Relaxed structures: BaInGa3

Biaxial strain was applied to BaInGa3 in the (001) plane. Positive strain is tensile. The atoms and the rest of the lattice relaxed, so that the only stress is the imposed one.

BaInGa3 (I-4m2), relaxed in rev-vdW-DF2 (VASP):
{"group": "I-4m2", "cell": {"a": 4.708, "c": 11.008}, "sites": [["Ba", "2a", 0, 0, 0], ["Ga", "2d", 0, 0.5, 0.75], ["Ga", "4e", 0, 0, 0.3838], ["In", "2c", 0, 0.5, 0.25]]}

BaInGa3 (I-4m2), relaxed in MS2 (VASP):
{"group": "I-4m2", "cell": {"a": 4.646, "c": 11.013}, "sites": [["Ba", "2a", 0, 0, 0], ["Ga", "2d", 0, 0.5, 0.75], ["Ga", "4e", 0, 0, 0.3846], ["In", "2c", 0, 0.5, 0.25]]}

BaInGa3 (I-4m2), relaxed in r2SCAN-L (VASP):
{"group": "I-4m2", "cell": {"a": 4.701, "c": 11.063}, "sites": [["Ba", "2a", 0, 0, 0], ["Ga", "2d", 0, 0.5, 0.75], ["Ga", "4e", 0, 0, 0.3843], ["In", "2c", 0, 0.5, 0.25]]}

BaInGa3 (I-4m2), +1% biaxial strain in the (001) plane, relaxed in r2SCAN (our DFT code):
{"group": "I-4m2", "cell": {"a": 4.725, "c": 10.97}, "sites": [["Ba", "2a", 0, 0, 0], ["Ga", "2d", 0, 0.5, 0.75], ["Ga", "4e", 0, 0, 0.3832], ["In", "2c", 0, 0.5, 0.25]]}

BaInGa3 (I-4m2), +1% biaxial strain in the (001) plane, relaxed in PBEsol (our DFT code):
{"group": "I-4m2", "cell": {"a": 4.679, "c": 10.846}, "sites": [["Ba", "2a", 0, 0, 0], ["Ga", "2d", 0, 0.5, 0.75], ["Ga", "4e", 0, 0, 0.3833], ["In", "2c", 0, 0.5, 0.25]]}

BaInGa3 (I-4m2), +1% biaxial strain in the (001) plane, relaxed in rev-vdW-DF2 (VASP):
{"group": "I-4m2", "cell": {"a": 4.755, "c": 10.924}, "sites": [["Ba", "2a", 0, 0, 0], ["Ga", "2d", 0, 0.5, 0.75], ["Ga", "4e", 0, 0, 0.383], ["In", "2c", 0, 0.5, 0.25]]}

BaInGa3 (I-4m2), +1% biaxial strain in the (001) plane, relaxed in r2SCAN-L (VASP):
{"group": "I-4m2", "cell": {"a": 4.749, "c": 10.975}, "sites": [["Ba", "2a", 0, 0, 0], ["Ga", "2d", 0, 0.5, 0.75], ["Ga", "4e", 0, 0, 0.3835], ["In", "2c", 0, 0.5, 0.25]]}

BaInGa3 (I-4m2), +1% biaxial strain in the (001) plane, relaxed in HSE06 (our DFT code):
{"group": "I-4m2", "cell": {"a": 4.74, "c": 11.048}, "sites": [["Ba", "2a", 0, 0, 0], ["Ga", "2d", 0, 0.5, 0.75], ["Ga", "4e", 0, 0, 0.3836], ["In", "2c", 0, 0.5, 0.25]]}

BaInGa3 (I-4m2), +2% biaxial strain in the (001) plane, relaxed in r2SCAN (our DFT code):
{"group": "I-4m2", "cell": {"a": 4.772, "c": 10.886}, "sites": [["Ba", "2a", 0, 0, 0], ["Ga", "2d", 0, 0.5, 0.75], ["Ga", "4e", 0, 0, 0.3825], ["In", "2c", 0, 0.5, 0.25]]}

BaInGa3 (I-4m2), +2% biaxial strain in the (001) plane, relaxed in PBEsol (our DFT code):
{"group": "I-4m2", "cell": {"a": 4.726, "c": 10.755}, "sites": [["Ba", "2a", 0, 0, 0], ["Ga", "2d", 0, 0.5, 0.75], ["Ga", "4e", 0, 0, 0.3824], ["In", "2c", 0, 0.5, 0.25]]}

BaInGa3 (I-4m2), +2% biaxial strain in the (001) plane, relaxed in rev-vdW-DF2 (VASP):
{"group": "I-4m2", "cell": {"a": 4.802, "c": 10.832}, "sites": [["Ba", "2a", 0, 0, 0], ["Ga", "2d", 0, 0.5, 0.75], ["Ga", "4e", 0, 0, 0.3821], ["In", "2c", 0, 0.5, 0.25]]}

BaInGa3 (I-4m2), +2% biaxial strain in the (001) plane, relaxed in r2SCAN-L (VASP):
{"group": "I-4m2", "cell": {"a": 4.796, "c": 10.894}, "sites": [["Ba", "2a", 0, 0, 0], ["Ga", "2d", 0, 0.5, 0.75], ["Ga", "4e", 0, 0, 0.3827], ["In", "2c", 0, 0.5, 0.25]]}

BaInGa3 (I-4m2), +2% biaxial strain in the (001) plane, relaxed in HSE06 (our DFT code):
{"group": "I-4m2", "cell": {"a": 4.787, "c": 10.969}, "sites": [["Ba", "2a", 0, 0, 0], ["Ga", "2d", 0, 0.5, 0.75], ["Ga", "4e", 0, 0, 0.3828], ["In", "2c", 0, 0.5, 0.25]]}

BaInGa3 (I-4m2), +3% biaxial strain in the (001) plane, relaxed in r2SCAN (our DFT code):
{"group": "I-4m2", "cell": {"a": 4.819, "c": 10.802}, "sites": [["Ba", "2a", 0, 0, 0], ["Ga", "2d", 0, 0.5, 0.75], ["Ga", "4e", 0, 0, 0.3817], ["In", "2c", 0, 0.5, 0.25]]}

BaInGa3 (I-4m2), +3% biaxial strain in the (001) plane, relaxed in PBEsol (our DFT code):
{"group": "I-4m2", "cell": {"a": 4.772, "c": 10.662}, "sites": [["Ba", "2a", 0, 0, 0], ["Ga", "2d", 0, 0.5, 0.75], ["Ga", "4e", 0, 0, 0.3814], ["In", "2c", 0, 0.5, 0.25]]}

BaInGa3 (I-4m2), +3% biaxial strain in the (001) plane, relaxed in rev-vdW-DF2 (VASP):
{"group": "I-4m2", "cell": {"a": 4.849, "c": 10.74}, "sites": [["Ba", "2a", 0, 0, 0], ["Ga", "2d", 0, 0.5, 0.75], ["Ga", "4e", 0, 0, 0.381], ["In", "2c", 0, 0.5, 0.25]]}

BaInGa3 (I-4m2), +3% biaxial strain in the (001) plane, relaxed in MS2 (VASP):
{"group": "I-4m2", "cell": {"a": 4.784, "c": 10.738}, "sites": [["Ba", "2a", 0, 0, 0], ["Ga", "2d", 0, 0.5, 0.75], ["Ga", "4e", 0, 0, 0.3828], ["In", "2c", 0, 0.5, 0.25]]}

BaInGa3 (I-4m2), +3% biaxial strain in the (001) plane, relaxed in r2SCAN-L (VASP):
{"group": "I-4m2", "cell": {"a": 4.843, "c": 10.82}, "sites": [["Ba", "2a", 0, 0, 0], ["Ga", "2d", 0, 0.5, 0.75], ["Ga", "4e", 0, 0, 0.382], ["In", "2c", 0, 0.5, 0.25]]}

BaInGa3 (I-4m2), +3% biaxial strain in the (001) plane, relaxed in HSE06 (our DFT code):
{"group": "I-4m2", "cell": {"a": 4.834, "c": 10.909}, "sites": [["Ba", "2a", 0, 0, 0], ["Ga", "2d", 0, 0.5, 0.75], ["Ga", "4e", 0, 0, 0.3822], ["In", "2c", 0, 0.5, 0.25]]}

BaInGa3 (I-4m2), +3% biaxial strain in the (001) plane, other dimensions held, relaxed in r2SCAN (our DFT code):
{"group": "I-4m2", "cell": {"a": 4.819, "c": 11.057}, "sites": [["Ba", "2a", 0, 0, 0], ["Ga", "2d", 0, 0.5, 0.75], ["Ga", "4e", 0, 0, 0.3824], ["In", "2c", 0, 0.5, 0.25]]}

BaInGa3 (I-4m2), +3% biaxial strain in the (001) plane, other dimensions held, relaxed in PBEsol (our DFT code):
{"group": "I-4m2", "cell": {"a": 4.772, "c": 10.942}, "sites": [["Ba", "2a", 0, 0, 0], ["Ga", "2d", 0, 0.5, 0.75], ["Ga", "4e", 0, 0, 0.3825], ["In", "2c", 0, 0.5, 0.25]]}

BaInGa3 (I-4m2), +3% biaxial strain in the (001) plane, other dimensions held, relaxed in rev-vdW-DF2 (VASP):
{"group": "I-4m2", "cell": {"a": 4.849, "c": 11.016}, "sites": [["Ba", "2a", 0, 0, 0], ["Ga", "2d", 0, 0.5, 0.75], ["Ga", "4e", 0, 0, 0.3822], ["In", "2c", 0, 0.5, 0.25]]}

BaInGa3 (I-4m2), +3% biaxial strain in the (001) plane, other dimensions held, relaxed in r2SCAN-L (VASP):
{"group": "I-4m2", "cell": {"a": 4.843, "c": 11.063}, "sites": [["Ba", "2a", 0, 0, 0], ["Ga", "2d", 0, 0.5, 0.75], ["Ga", "4e", 0, 0, 0.3827], ["In", "2c", 0, 0.5, 0.25]]}

BaInGa3 (I-4m2), +3% biaxial strain in the (001) plane, other dimensions held, relaxed in HSE06 (our DFT code):
{"group": "I-4m2", "cell": {"a": 4.834, "c": 11.124}, "sites": [["Ba", "2a", 0, 0, 0], ["Ga", "2d", 0, 0.5, 0.75], ["Ga", "4e", 0, 0, 0.3828], ["In", "2c", 0, 0.5, 0.25]]}
